Relaxed structures: Y4AsP2

In Y4AsP2, one Y atom in 16 (next to 4 P) was replaced by Zr, Lu or Ta. All runs used one cell of 28 atoms, in which the atoms and the lattice relaxed.

Y4AsP2 (P21/m), relaxed in HSE06:
{"group": "P2_1/m", "cell": {"a": 3.979, "b": 13.251, "c": 6.792, "beta": 107.01}, "sites": [["As", "2e", 0.1096, 0.75, 0.219], ["P", "4f", 0.3649, 0.5618, 0.7296], ["Y", "2a", 0, 0, 0], ["Y", "2e", 0.4496, 0.75, 0.8989], ["Y", "4f", 0.2702, 0.1201, 0.5408]]}

Zr substituting for Y (next to 4 P) in Y4AsP2 (P21/m), 1 in 16, relaxed in r2SCAN:
{"group": "P-1", "cell": {"a": 6.792, "b": 7.929, "c": 13.79, "alpha": 73.32, "beta": 84.93, "gamma": 73.05}, "sites": [["As", "2i", 0.2191, 0.3197, 0.2513], ["As", "2i", 0.2225, 0.8221, 0.2429], ["P", "2i", 0.2619, 0.2081, 0.9405], ["P", "2i", 0.2642, 0.7197, 0.9405], ["P", "2i", 0.27, 0.9014, 0.5629], ["P", "2i", 0.2704, 0.401, 0.5625], ["Y", "1c", 0, 0.5, 0], ["Y", "2i", 0.0041, 0.2514, 0.495], ["Y", "2i", 0.0965, 0.8537, 0.7521], ["Y", "2i", 0.0968, 0.3467, 0.7517], ["Y", "2i", 0.459, 0.9454, 0.3791], ["Y", "2i", 0.4597, 0.4456, 0.3787], ["Y", "2i", 0.4603, 0.0742, 0.1193], ["Y", "2i", 0.4664, 0.5755, 0.1183], ["Zr", "1a", 0, 0, 0]]}

Zr substituting for Y (next to 4 P) in Y4AsP2 (P21/m), 1 in 16, relaxed in PBEsol:
{"group": "P-1", "cell": {"a": 6.713, "b": 7.837, "c": 13.601, "alpha": 73.28, "beta": 85.01, "gamma": 73.05}, "sites": [["As", "2i", 0.219, 0.3201, 0.2505], ["As", "2i", 0.2216, 0.8234, 0.2408], ["P", "2i", 0.2624, 0.2081, 0.9399], ["P", "2i", 0.2645, 0.72, 0.9401], ["P", "2i", 0.2714, 0.9008, 0.5635], ["P", "2i", 0.2716, 0.4005, 0.563], ["Y", "1c", 0, 0.5, 0], ["Y", "2i", 0.0044, 0.2513, 0.4949], ["Y", "2i", 0.0949, 0.8538, 0.7519], ["Y", "2i", 0.0952, 0.3477, 0.7515], ["Y", "2i", 0.4571, 0.9457, 0.3789], ["Y", "2i", 0.458, 0.4464, 0.3784], ["Y", "2i", 0.4598, 0.0748, 0.1193], ["Y", "2i", 0.4666, 0.5749, 0.1184], ["Zr", "1a", 0, 0, 0]]}

Zr substituting for Y (next to 4 P) in Y4AsP2 (P21/m), 1 in 16, relaxed in HSE06:
{"group": "P-1", "cell": {"a": 6.766, "b": 7.905, "c": 13.772, "alpha": 73.34, "beta": 84.99, "gamma": 73.04}, "sites": [["As", "2i", 0.2194, 0.3195, 0.2515], ["As", "2i", 0.2228, 0.8228, 0.2412], ["P", "2i", 0.2615, 0.2084, 0.9403], ["P", "2i", 0.264, 0.7199, 0.9402], ["P", "2i", 0.2701, 0.9014, 0.563], ["P", "2i", 0.2704, 0.401, 0.5625], ["Y", "1c", 0, 0.5, 0], ["Y", "2i", 0.0047, 0.2515, 0.4943], ["Y", "2i", 0.0971, 0.8541, 0.7521], ["Y", "2i", 0.0976, 0.3461, 0.7517], ["Y", "2i", 0.4584, 0.9453, 0.3794], ["Y", "2i", 0.4593, 0.4456, 0.3789], ["Y", "2i", 0.4601, 0.0744, 0.1188], ["Y", "2i", 0.4662, 0.576, 0.1177], ["Zr", "1a", 0, 0, 0]]}

Lu substituting for Y (next to 4 P) in Y4AsP2 (P21/m), 1 in 16, relaxed in r2SCAN:
{"group": "P-1", "cell": {"a": 6.802, "b": 7.959, "c": 13.844, "alpha": 73.3, "beta": 85.38, "gamma": 73.01}, "sites": [["As", "2i", 0.2193, 0.0702, 0.7496], ["As", "2i", 0.2194, 0.5698, 0.7508], ["Lu", "1a", 0, 0, 0], ["P", "2i", 0.2665, 0.1495, 0.0605], ["P", "2i", 0.2673, 0.6568, 0.0602], ["P", "2i", 0.2701, 0.4635, 0.438], ["P", "2i", 0.2704, 0.9635, 0.438], ["Y", "1c", 0, 0.5, 0], ["Y", "2i", 0.0004, 0.2494, 0.5006], ["Y", "2i", 0.0997, 0.1003, 0.2495], ["Y", "2i", 0.1001, 0.6005, 0.2493], ["Y", "2i", 0.459, 0.195, 0.8795], ["Y", "2i", 0.4596, 0.3249, 0.6205], ["Y", "2i", 0.4596, 0.8245, 0.6206], ["Y", "2i", 0.4628, 0.6946, 0.8798]]}

Lu substituting for Y (next to 4 P) in Y4AsP2 (P21/m), 1 in 16, relaxed in PBEsol:
{"group": "P-1", "cell": {"a": 6.721, "b": 7.867, "c": 13.656, "alpha": 73.26, "beta": 85.37, "gamma": 73.01}, "sites": [["As", "2i", 0.2192, 0.5698, 0.7507], ["As", "2i", 0.2193, 0.07, 0.7497], ["Lu", "1a", 0, 0, 0], ["P", "2i", 0.2675, 0.1491, 0.0612], ["P", "2i", 0.2683, 0.656, 0.0609], ["P", "2i", 0.271, 0.4637, 0.4373], ["P", "2i", 0.2713, 0.9636, 0.4373], ["Y", "1c", 0, 0.5, 0], ["Y", "2i", 0.0003, 0.2496, 0.5004], ["Y", "2i", 0.0976, 0.1009, 0.2494], ["Y", "2i", 0.098, 0.6013, 0.2492], ["Y", "2i", 0.4578, 0.1952, 0.8796], ["Y", "2i", 0.4581, 0.3252, 0.6205], ["Y", "2i", 0.4582, 0.8249, 0.6206], ["Y", "2i", 0.4616, 0.6949, 0.8799]]}

Lu substituting for Y (next to 4 P) in Y4AsP2 (P21/m), 1 in 16, relaxed in HSE06:
{"group": "P-1", "cell": {"a": 6.778, "b": 7.942, "c": 13.836, "alpha": 73.33, "beta": 85.34, "gamma": 72.99}, "sites": [["As", "2i", 0.2195, 0.0703, 0.7494], ["As", "2i", 0.2198, 0.5696, 0.7509], ["Lu", "1a", 0, 0, 0], ["P", "2i", 0.2674, 0.1498, 0.0609], ["P", "2i", 0.268, 0.6557, 0.0606], ["P", "2i", 0.2701, 0.4635, 0.438], ["P", "2i", 0.2704, 0.9635, 0.438], ["Y", "1c", 0, 0.5, 0], ["Y", "2i", 0.0006, 0.2493, 0.5008], ["Y", "2i", 0.101, 0.1001, 0.2496], ["Y", "2i", 0.1014, 0.5998, 0.2495], ["Y", "2i", 0.4586, 0.1951, 0.8798], ["Y", "2i", 0.4593, 0.3251, 0.6202], ["Y", "2i", 0.4593, 0.8248, 0.6203], ["Y", "2i", 0.4618, 0.6946, 0.88]]}

Ta substituting for Y (next to 4 P) in Y4AsP2 (P21/m), 1 in 16, relaxed in r2SCAN:
{"group": "P-1", "cell": {"a": 6.759, "b": 7.851, "c": 13.887, "alpha": 73.66, "beta": 82.27, "gamma": 73.25}, "sites": [["As", "2i", 0.223, 0.3182, 0.2521], ["As", "2i", 0.2314, 0.8027, 0.2769], ["P", "2i", 0.2574, 0.2008, 0.9439], ["P", "2i", 0.2622, 0.9018, 0.566], ["P", "2i", 0.263, 0.7252, 0.9462], ["P", "2i", 0.2643, 0.4013, 0.5655], ["Ta", "1a", 0, 0, 0], ["Y", "1c", 0, 0.5, 0], ["Y", "2i", 0.0068, 0.7501, 0.4947], ["Y", "2i", 0.0874, 0.34, 0.7571], ["Y", "2i", 0.0891, 0.8605, 0.759], ["Y", "2i", 0.4548, 0.0714, 0.1204], ["Y", "2i", 0.4637, 0.4419, 0.3802], ["Y", "2i", 0.4638, 0.9447, 0.3806], ["Y", "2i", 0.4706, 0.5755, 0.1194]]}

Ta substituting for Y (next to 4 P) in Y4AsP2 (P21/m), 1 in 16, relaxed in PBEsol:
{"group": "P-1", "cell": {"a": 6.678, "b": 7.77, "c": 13.661, "alpha": 73.54, "beta": 82.73, "gamma": 73.18}, "sites": [["As", "2i", 0.2219, 0.3183, 0.2524], ["As", "2i", 0.2289, 0.807, 0.2692], ["P", "2i", 0.258, 0.2016, 0.9427], ["P", "2i", 0.2633, 0.7254, 0.9445], ["P", "2i", 0.2648, 0.9014, 0.5659], ["P", "2i", 0.2669, 0.4002, 0.5658], ["Ta", "1a", 0, 0, 0], ["Y", "1c", 0, 0.5, 0], ["Y", "2i", 0.0047, 0.7496, 0.4965], ["Y", "2i", 0.0887, 0.3432, 0.7562], ["Y", "2i", 0.0902, 0.8574, 0.7576], ["Y", "2i", 0.4537, 0.0726, 0.1198], ["Y", "2i", 0.461, 0.9458, 0.3799], ["Y", "2i", 0.4616, 0.4429, 0.3796], ["Y", "2i", 0.47, 0.5758, 0.119]]}

Ta substituting for Y (next to 4 P) in Y4AsP2 (P21/m), 1 in 16, relaxed in HSE06:
{"group": "P-1", "cell": {"a": 6.727, "b": 7.825, "c": 13.897, "alpha": 73.74, "beta": 82.2, "gamma": 73.23}, "sites": [["As", "2i", 0.2235, 0.3178, 0.2526], ["As", "2i", 0.2316, 0.8018, 0.2783], ["P", "2i", 0.2571, 0.2014, 0.9434], ["P", "2i", 0.2619, 0.9019, 0.566], ["P", "2i", 0.2631, 0.7253, 0.9456], ["P", "2i", 0.2641, 0.4013, 0.5655], ["Ta", "1a", 0, 0, 0], ["Y", "1c", 0, 0.5, 0], ["Y", "2i", 0.0069, 0.7498, 0.495], ["Y", "2i", 0.0883, 0.3393, 0.7568], ["Y", "2i", 0.0899, 0.8611, 0.7588], ["Y", "2i", 0.4533, 0.0711, 0.1202], ["Y", "2i", 0.4633, 0.4418, 0.3806], ["Y", "2i", 0.4635, 0.9445, 0.3809], ["Y", "2i", 0.4693, 0.5768, 0.1189]]}
